Relaxed structures: Ag5Al7

One point defect at a time was put into Ag5Al7: Ag vacancy (site 2 of 5); C interstitial. The perfect cell has 24 atoms. Its lattice was held, and the atoms relaxed.

Ag5Al7 (Pm), relaxed in r2SCAN+D3(BJ):
{"group": "Pm", "cell": {"a": 5.622, "b": 3.964, "c": 9.112, "beta": 107.78}, "sites": [["Ag", "1a", 0.0007, 0, 0.0014], ["Ag", "1a", 0.1572, 0, 0.3452], ["Ag", "1a", 0.5057, 0, 0.9985], ["Ag", "1b", 0.3509, 0.5, 0.1804], ["Ag", "1b", 0.5212, 0.5, 0.5202], ["Al", "1a", 0.3346, 0, 0.6743], ["Al", "1a", 0.6634, 0, 0.3372], ["Al", "1a", 0.8469, 0, 0.6753], ["Al", "1b", 0.006, 0.5, 0.5094], ["Al", "1b", 0.1773, 0.5, 0.8479], ["Al", "1b", 0.6758, 0.5, 0.8418], ["Al", "1b", 0.8425, 0.5, 0.1711]]}

A neutral Ag vacancy (site 2 of 5) in Ag5Al7 (Pm), 24-atom cell, relaxed in r2SCAN:
23
Lattice="5.6526 3.9837 -0.0553 5.6526 -3.9837 -0.0553 -2.882 0 -8.7232" pbc="T T T"
Al 4.213 -1.986 -7.469
Al 4.213 1.986 -7.469
Al 1.392 -1.988 -7.386
Al 1.392 1.988 -7.386
Al 5.611 0 -5.957
Al 8.503 0 -5.964
Al -0.04 0 -5.893
Al 2.859 0 -5.869
Ag 1.418 -1.957 -4.56
Ag 1.418 1.957 -4.56
Al 4.256 -2.044 -4.429
Al 4.256 2.044 -4.429
Ag 5.555 0 -3.077
Al 2.73 0 -2.976
Al 8.465 0 -3.044
Ag 7.07 -2.023 -1.668
Ag 7.07 2.023 -1.668
Al 4.285 -2.035 -1.584
Al 4.285 2.035 -1.584
Ag 2.867 0 -0.063
Ag 5.658 0 -0.061
Ag 8.524 0 -0.12
Ag -0.002 0 -0.023

A neutral Ag vacancy (site 2 of 5) in Ag5Al7 (Pm), 24-atom cell, relaxed in PBEsol:
23
Lattice="5.6238 3.9665 -0.0572 5.6238 -3.9665 -0.0572 -2.8642 0 -8.7113" pbc="T T T"
Al 4.198 -1.977 -7.506
Al 4.198 1.977 -7.506
Al 1.392 -1.976 -7.375
Al 1.392 1.976 -7.375
Al 8.469 0 -5.973
Al -0.028 0 -5.867
Al 2.858 0 -5.868
Al 5.587 0 -5.934
Ag 1.422 -1.959 -4.554
Ag 1.422 1.959 -4.554
Al 4.247 -2.047 -4.405
Al 4.247 2.047 -4.405
Ag 5.501 0 -3.068
Al 2.66 0 -2.968
Al 8.387 0 -3.031
Ag 7.035 -2.003 -1.67
Ag 7.035 2.003 -1.67
Al 4.274 -2.03 -1.569
Al 4.274 2.03 -1.569
Ag 2.853 0 -0.069
Ag 5.627 0 -0.075
Ag 8.486 0 -0.116
Ag 0.001 0 -0.034

A neutral Ag vacancy (site 2 of 5) in Ag5Al7 (Pm), 24-atom cell, relaxed in r2SCAN+D3(BJ):
23
Lattice="5.6215 3.964 -0.0548 5.6215 -3.964 -0.0548 -2.8662 0 -8.6496" pbc="T T T"
Al 4.191 -1.977 -7.402
Al 4.191 1.977 -7.402
Al 1.384 -1.979 -7.324
Al 1.384 1.979 -7.324
Al 5.581 0 -5.907
Al 8.457 0 -5.912
Al -0.039 0 -5.84
Al 2.846 0 -5.821
Ag 1.409 -1.944 -4.521
Ag 1.409 1.944 -4.521
Al 4.233 -2.037 -4.389
Al 4.233 2.037 -4.389
Ag 5.522 0 -3.051
Al 2.712 0 -2.951
Al 8.422 0 -3.018
Ag 7.028 -2.017 -1.656
Ag 7.028 2.017 -1.656
Al 4.262 -2.028 -1.574
Al 4.262 2.028 -1.574
Ag 2.853 0 -0.063
Ag 5.627 0 -0.059
Ag 8.477 0 -0.122
Ag -0.002 0 -0.023

A neutral C interstitial in Ag5Al7 (Pm), 24-atom cell, relaxed in r2SCAN:
25
Lattice="5.6526 3.9837 -0.0553 5.6526 -3.9837 -0.0553 -2.882 0 -8.7232" pbc="T T T"
Ag 2.801 3.904 -8.769
Ag 2.749 -0.08 -8.734
Ag 5.676 -0.08 -8.707
Al 4.198 -2.023 -7.504
Al 4.198 1.863 -7.504
Al 1.352 -2.025 -7.339
Al 1.352 1.865 -7.339
Al 8.3 -0.08 -6.156
Al -0.088 -0.08 -5.957
Al 2.805 -0.08 -5.913
Al 5.6 -0.08 -5.932
C 4.027 3.904 -4.658
Ag 1.395 -1.987 -4.556
Ag 1.395 1.827 -4.556
Al 4.216 -2.033 -4.517
Al 4.216 1.873 -4.517
Ag 5.605 -0.08 -3.123
Al 2.819 -0.08 -3.017
Al 8.531 -0.08 -3.008
Ag 0.083 -0.08 -2.763
Ag 7.187 -1.968 -1.646
Ag 7.187 1.808 -1.646
Al 4.325 -2.023 -1.505
Al 4.325 1.864 -1.505
Ag 2.847 -0.08 -0.102

A neutral C interstitial in Ag5Al7 (Pm), 24-atom cell, relaxed in PBEsol:
25
Lattice="5.6238 3.9665 -0.0572 5.6238 -3.9665 -0.0572 -2.8642 0 -8.7113" pbc="T T T"
Ag 2.744 -0.079 -8.724
Ag 5.644 -0.079 -8.7
Al 4.187 -2.033 -7.524
Al 4.187 1.875 -7.524
Al 1.356 -2.022 -7.333
Al 1.356 1.863 -7.333
Al 8.284 -0.079 -6.141
Al -0.056 -0.079 -5.931
Al 2.804 -0.079 -5.918
Al 5.585 -0.079 -5.92
C 4.035 3.887 -4.621
Ag 1.403 -1.989 -4.546
Al 4.206 -2.007 -4.505
Ag 1.403 1.831 -4.546
Al 4.206 1.849 -4.505
Ag 5.556 -0.079 -3.096
Al 2.769 -0.079 -2.993
Al 8.413 -0.079 -3.031
Ag 0.044 -0.079 -2.794
Ag 7.144 -1.974 -1.65
Ag 7.144 1.815 -1.65
Al 4.305 -2.025 -1.491
Al 4.305 1.866 -1.491
Ag 2.837 -0.079 -0.103
Ag 5.65 3.887 -0.072

A neutral C interstitial in Ag5Al7 (Pm), 24-atom cell, relaxed in r2SCAN+D3(BJ):
25
Lattice="5.6215 3.964 -0.0548 5.6215 -3.964 -0.0548 -2.8662 0 -8.6496" pbc="T T T"
Ag 2.736 -0.079 -8.66
Ag 2.786 3.885 -8.699
Ag 5.646 -0.079 -8.644
Al 4.176 -2.014 -7.437
Al 4.176 1.856 -7.437
Al 1.347 -2.018 -7.278
Al 1.347 1.859 -7.278
Al 8.261 -0.079 -6.099
Al -0.079 -0.079 -5.907
Al 2.79 -0.079 -5.862
Al 5.57 -0.079 -5.883
C 4.014 3.885 -4.609
Ag 1.391 -1.985 -4.518
Al 4.192 -2.019 -4.478
Ag 1.391 1.826 -4.518
Al 4.192 1.86 -4.478
Ag 5.571 -0.079 -3.093
Al 2.799 -0.079 -2.99
Al 8.471 -0.079 -2.981
Ag 0.074 -0.079 -2.754
Ag 7.142 -1.965 -1.631
Ag 7.142 1.806 -1.631
Al 4.299 -2.012 -1.494
Al 4.299 1.853 -1.494
Ag 2.832 -0.079 -0.096
